Relaxed structures: CrFe4Pd

In CrFe4Pd, every Pd atom was replaced by Co, Ni, Cu or Pt. Each began in the structure of CrFe4Pd, and the atoms and the lattice relaxed within its symmetry.

CrFe4Pd (F-43m), spin-polarized, relaxed in rVV10 (VASP) (doubtful):
{"group": "F-43m", "cell": {"a": 6.709}, "sites": [["Cr", "4a", 0, 0, 0], ["Fe", "16e", 0.1249, 0.1249, 0.6249], ["Pd", "4c", 0.25, 0.25, 0.25]]}

CrFe4Pd (F-43m), spin-polarized, relaxed in r2SCAN+rVV10 (our DFT code):
{"group": "F-43m", "cell": {"a": 6.818}, "sites": [["Cr", "4a", 0, 0, 0], ["Fe", "16e", 0.1257, 0.1257, 0.6257], ["Pd", "4c", 0.25, 0.25, 0.25]]}

CrFe4Pd (F-43m), spin-polarized, relaxed in mBEEF (VASP):
{"group": "F-43m", "cell": {"a": 6.817}, "sites": [["Cr", "4a", 0, 0, 0], ["Fe", "16e", 0.1257, 0.1257, 0.6257], ["Pd", "4c", 0.25, 0.25, 0.25]]}

CrFe4Pd (F-43m), spin-polarized, relaxed in HSEsol (our DFT code):
{"group": "F-43m", "cell": {"a": 6.871}, "sites": [["Cr", "4a", 0, 0, 0], ["Fe", "16e", 0.1262, 0.1262, 0.6262], ["Pd", "4c", 0.25, 0.25, 0.25]]}

CrFe4Co (F-43m), spin-polarized, relaxed in PBEsol (our DFT code) (doubtful):
{"group": "F-43m", "cell": {"a": 6.423}, "sites": [["Co", "4c", 0.25, 0.25, 0.25], ["Cr", "4a", 0, 0, 0], ["Fe", "16e", 0.1245, 0.1245, 0.6245]]}

CrFe4Co (F-43m), spin-polarized, relaxed in r2SCAN+rVV10 (our DFT code):
{"group": "F-43m", "cell": {"a": 6.67}, "sites": [["Co", "4c", 0.25, 0.25, 0.25], ["Cr", "4a", 0, 0, 0], ["Fe", "16e", 0.1254, 0.1254, 0.6254]]}

CrFe4Co (F-43m), spin-polarized, relaxed in HSEsol (our DFT code):
{"group": "F-43m", "cell": {"a": 6.738}, "sites": [["Co", "4c", 0.25, 0.25, 0.25], ["Cr", "4a", 0, 0, 0], ["Fe", "16e", 0.1254, 0.1254, 0.6254]]}

CrFe4Ni (F-43m), spin-polarized, relaxed in PBEsol (our DFT code) (doubtful):
{"group": "F-43m", "cell": {"a": 6.436}, "sites": [["Cr", "4a", 0, 0, 0], ["Fe", "16e", 0.1243, 0.1243, 0.6243], ["Ni", "4c", 0.25, 0.25, 0.25]]}

CrFe4Ni (F-43m), spin-polarized, relaxed in r2SCAN+rVV10 (our DFT code):
{"group": "F-43m", "cell": {"a": 6.723}, "sites": [["Cr", "4a", 0, 0, 0], ["Fe", "16e", 0.1255, 0.1255, 0.6255], ["Ni", "4c", 0.25, 0.25, 0.25]]}

CrFe4Ni (F-43m), spin-polarized, relaxed in HSEsol (our DFT code):
{"group": "F-43m", "cell": {"a": 6.774}, "sites": [["Cr", "4a", 0, 0, 0], ["Fe", "16e", 0.1258, 0.1258, 0.6258], ["Ni", "4c", 0.25, 0.25, 0.25]]}

CrFe4Cu (F-43m), spin-polarized, relaxed in PBEsol (our DFT code) (doubtful):
{"group": "F-43m", "cell": {"a": 6.473}, "sites": [["Cr", "4a", 0, 0, 0], ["Cu", "4c", 0.25, 0.25, 0.25], ["Fe", "16e", 0.1246, 0.1246, 0.6246]]}

CrFe4Cu (F-43m), spin-polarized, relaxed in r2SCAN+rVV10 (our DFT code):
{"group": "F-43m", "cell": {"a": 6.765}, "sites": [["Cr", "4a", 0, 0, 0], ["Cu", "4c", 0.25, 0.25, 0.25], ["Fe", "16e", 0.1256, 0.1256, 0.6256]]}

CrFe4Cu (F-43m), spin-polarized, relaxed in HSEsol (our DFT code):
{"group": "F-43m", "cell": {"a": 6.867}, "sites": [["Cr", "4a", 0, 0, 0], ["Cu", "4c", 0.25, 0.25, 0.25], ["Fe", "16e", 0.1258, 0.1258, 0.6258]]}

CrFe4Pt (F-43m), spin-polarized, relaxed in PBEsol (our DFT code) (doubtful):
{"group": "F-43m", "cell": {"a": 6.558}, "sites": [["Cr", "4a", 0, 0, 0], ["Fe", "16e", 0.1249, 0.1249, 0.6249], ["Pt", "4c", 0.25, 0.25, 0.25]]}

CrFe4Pt (F-43m), spin-polarized, relaxed in rVV10 (VASP) (doubtful):
{"group": "F-43m", "cell": {"a": 6.709}, "sites": [["Cr", "4a", 0, 0, 0], ["Fe", "16e", 0.125, 0.125, 0.625], ["Pt", "4c", 0.25, 0.25, 0.25]]}

CrFe4Pt (F-43m), spin-polarized, relaxed in r2SCAN+rVV10 (our DFT code):
{"group": "F-43m", "cell": {"a": 6.798}, "sites": [["Cr", "4a", 0, 0, 0], ["Fe", "16e", 0.1256, 0.1256, 0.6256], ["Pt", "4c", 0.25, 0.25, 0.25]]}

CrFe4Pt (F-43m), spin-polarized, relaxed in mBEEF (VASP):
{"group": "F-43m", "cell": {"a": 6.783}, "sites": [["Cr", "4a", 0, 0, 0], ["Fe", "16e", 0.1255, 0.1255, 0.6255], ["Pt", "4c", 0.25, 0.25, 0.25]]}

CrFe4Pt (F-43m), spin-polarized, relaxed in HSE06 (our DFT code):
{"group": "F-43m", "cell": {"a": 6.914}, "sites": [["Cr", "4a", 0, 0, 0], ["Fe", "16e", 0.1262, 0.1262, 0.6262], ["Pt", "4c", 0.25, 0.25, 0.25]]}

CrFe4Pt (F-43m), spin-polarized, relaxed in HSEsol (our DFT code):
{"group": "F-43m", "cell": {"a": 6.832}, "sites": [["Cr", "4a", 0, 0, 0], ["Fe", "16e", 0.1262, 0.1262, 0.6262], ["Pt", "4c", 0.25, 0.25, 0.25]]}

CrFe4Co (F-43m), held on the lattice of CrFe4Pd, spin-polarized, relaxed in r2SCAN (our DFT code):
{"group": "F-43m", "cell": {"a": 6.845}, "sites": [["Co", "4c", 0.25, 0.25, 0.25], ["Cr", "4a", 0, 0, 0], ["Fe", "16e", 0.1256, 0.1256, 0.6256]]}

CrFe4Co (F-43m), held on the lattice of CrFe4Pd, spin-polarized, relaxed in PBEsol (our DFT code) (doubtful):
{"group": "F-43m", "cell": {"a": 6.56}, "sites": [["Co", "4c", 0.25, 0.25, 0.25], ["Cr", "4a", 0, 0, 0], ["Fe", "16e", 0.1244, 0.1244, 0.6244]]}

CrFe4Co (F-43m), held on the lattice of CrFe4Pd, spin-polarized, relaxed in r2SCAN+rVV10 (our DFT code):
{"group": "F-43m", "cell": {"a": 6.818}, "sites": [["Co", "4c", 0.25, 0.25, 0.25], ["Cr", "4a", 0, 0, 0], ["Fe", "16e", 0.1256, 0.1256, 0.6256]]}

CrFe4Co (F-43m), held on the lattice of CrFe4Pd, spin-polarized, relaxed in HSEsol (our DFT code):
{"group": "F-43m", "cell": {"a": 6.868}, "sites": [["Co", "4c", 0.25, 0.25, 0.25], ["Cr", "4a", 0, 0, 0], ["Fe", "16e", 0.1256, 0.1256, 0.6256]]}
